Relaxed structures: Al3PSb2

Shear strain was applied to Al3PSb2 between [001] and [100]. The strain is the decrease of the right angle between them, in hundredths of a radian. Indices refer to the conventional cell of the ordered crystal (I-4m2). Only the atoms relaxed in the strained cells.

Al3PSb2 (I-4m2), relaxed in PBEsol (VASP):
{"group": "I-4m2", "cell": {"a": 4.196, "c": 17.771}, "sites": [["Al", "2a", 0, 0, 0], ["Al", "4e", 0, 0, 0.3207], ["P", "2d", 0, 0.5, 0.75], ["Sb", "4f", 0, 0.5, 0.0896]]}

Al3PSb2 (I-4m2), +1.12% shear strain between [001] and [100], relaxed in PBEsol (VASP):
{"group": "Cm", "cell": {"a": 18.214, "b": 4.196, "c": 4.196, "beta": 102.68}, "sites": [["Al", "2a", 0, 0, 0.9978], ["Al", "2a", 0.1793, 0.5, 0.6796], ["Al", "2a", 0.3207, 0, 0.3189], ["P", "2a", 0.25, 0, 0.7503], ["Sb", "2a", 0.0896, 0.5, 0.0925], ["Sb", "2a", 0.4104, 0.5, 0.4109]]}

Al3PSb2 (I-4m2), +2.25% shear strain between [001] and [100], relaxed in PBEsol (VASP):
{"group": "Cm", "cell": {"a": 18.168, "b": 4.196, "c": 4.196, "beta": 102.06}, "sites": [["Al", "2a", 0, 0, 0.9955], ["Al", "2a", 0.1793, 0.5, 0.6798], ["Al", "2a", 0.3207, 0, 0.3172], ["P", "2a", 0.25, 0, 0.7506], ["Sb", "2a", 0.0896, 0.5, 0.0955], ["Sb", "2a", 0.4104, 0.5, 0.4114]]}

Al3PSb2 (I-4m2), +3.38% shear strain between [001] and [100], relaxed in PBEsol (VASP):
{"group": "Cm", "cell": {"a": 18.123, "b": 4.196, "c": 4.196, "beta": 101.44}, "sites": [["Al", "2a", 0.0001, 0, 0.9933], ["Al", "2a", 0.1793, 0.5, 0.6801], ["Al", "2a", 0.3207, 0, 0.3154], ["P", "2a", 0.25, 0, 0.7509], ["Sb", "2a", 0.0895, 0.5, 0.0985], ["Sb", "2a", 0.4104, 0.5, 0.4119]]}
